Computed properties of In8P7As (Cm)

In8P7As was modelled from Ga8P7As (Cm; itself made from GaP by substitution) by replacing Ga by In.

Structure relaxed by PBEsol in the program VASP. Also run on that structure: the hybrid HSE06@PBE (GPAW). Relaxed separately: the machine-learned potential PET-OMAD-S.

Computing times, on virtual CPUs of a shared server
Method | k-points | One run
PBEsol (VASP) | 7×7×2 | not given
rSCAN (GPAW) | 7×7×2 | 26 min on 8 CPUs
HSE06@PBE (GPAW) | 4×4×1 | 9.7 min on 6 CPUs
PET-OMAD-S | n/a | under 1 s on 1 CPU
One run is the wall time to compute the 16-atom cell from scratch, at fixed geometry with those k-points, plus any analysis of its bands, orbitals and charges, which differs between methods.

The formation energy's elemental references include orthorhombic P.

The crystal is monoclinic (Cm). Its primitive cell in POSCAR format:
In8P7As
1.0
7.0314 -2.0772 0.0088
7.0314 2.0772 0.0088
-2.4738 0 14.1749
P In As
7 8 1
Direct
0.0782 0.0782 0.0121
0.5858 0.5858 0.264
0.9217 0.9217 0.4899
0.0807 0.0807 0.5145
0.4206 0.4206 0.7365
0.5798 0.5798 0.7634
0.9192 0.9192 0.9831
0.6474 0.6474 0.1059
0.8481 0.8481 0.1353
0.1501 0.1501 0.3598
0.3507 0.3507 0.3984
0.6498 0.6498 0.6089
0.8515 0.8515 0.6434
0.1484 0.1484 0.8578
0.3501 0.3501 0.8898
0.4178 0.4178 0.2371

At 0 K, PET-OMAD-S finds no imaginary vibration in a supercell of 64 atoms.

Method | Band gap (eV) | Formation energy (eV/atom) | Volume per atom (Å³) | Bulk modulus (GPa)
PBEsol | 0.42 | −0.096 | 25.89 | n/a
HSE06@PBE | 1.08 | n/a | n/a | n/a
PET-OMAD-S | n/a | −0.105 | 25.85 | 56

In PBEsol the gap is indirect; the valence edge is mainly P p and In p. The tight-binding model GFN1-xTB disagrees on the volume per atom, giving 27.74 Å³.